Crystal record: Rb2KTa3O9 (P3m1)

This crystal was modelled from KNbO3 (R3m) by replacing 66.7% of the K by Rb in an ordered pattern, then replacing Nb by Ta.

We optimised the atoms and lattice with plane-wave PBEsol in our DFT code, keeping the symmetry. For comparison we relaxed it with the hybrid HSE06 (our DFT code).

Computing times, on virtual CPUs of a shared AMD EPYC server
Method | k-points | One run
PBEsol (our DFT code) | 5×5×4 | 43 s on 1 CPU
r2SCAN (our DFT code) | 5×5×4 | 32 s on 1 CPU
SOGGA11-X (VASP) | 3×3×2 | not given
HSE06 (our DFT code) | 3×3×3 | 81 s on 1 CPU
One run is the wall time to compute the 15-atom cell from scratch, at fixed geometry with those k-points, plus any analysis of its bands, orbitals and charges, which differs between methods. Semilocal runs correct the energies, forces and stresses of HSE06 (our DFT code) for a coarse k-mesh, and a single run's time leaves them out.

The relaxed crystal lies within 0.1 Å of the higher symmetry P-3m1. In a test of crystals so near a higher symmetry, about one in twenty had stopped over 1 meV per atom short of its minimum. A static permittivity above about 25 can be sensitive to the pseudopotential for Ta. Programs then differ by 10 to 40%, and two that agree can share an error. The HSE06 k-mesh is coarse, which can put its gap about 0.05 eV off.

The crystal is trigonal (P3m1). Its primitive cell in POSCAR format:
Rb2KTa3O9
1.0
-2.838 4.9156 0
2.838 4.9156 0
0 0 -6.9523
O Rb K Ta
9 2 1 3
Direct
0.6674 0.1663 0.6557
0.9993 0.5003 0.9872
0.3355 0.8323 0.3239
0.1663 0.1663 0.6557
0.5003 0.5003 0.9872
0.8323 0.8323 0.3239
0.1663 0.6674 0.6557
0.5003 0.9993 0.9872
0.8323 0.3355 0.3239
0 0 0.9942
0.3333 0.3333 0.3266
0.6667 0.6667 0.6616
0 0 0.4998
0.3333 0.3333 0.8316
0.6667 0.6667 0.1658

Property | PBEsol | HSE06
Band gap (eV) | 2.19 | 3.85
Formation energy (eV/atom) | −2.685 | −2.669
Volume per atom (Å³) | 12.93 | 13.04
Mean static permittivity | 214.0 | n/a

In PBEsol the gap is indirect; the valence edge is mainly O p; the conduction edge is mainly Ta d. r2SCAN in our DFT code disagrees on the mean static permittivity, giving 80.5. SOGGA11-X typically makes a semiconductor's gap 1.6 eV too wide. The hybrid SOGGA11-X in the program VASP disagrees on the band gap, giving 5.67 eV.

At 0 K, PBEsol finds no imaginary vibration at the zone centre, though HSE06 finds it unstable against strain.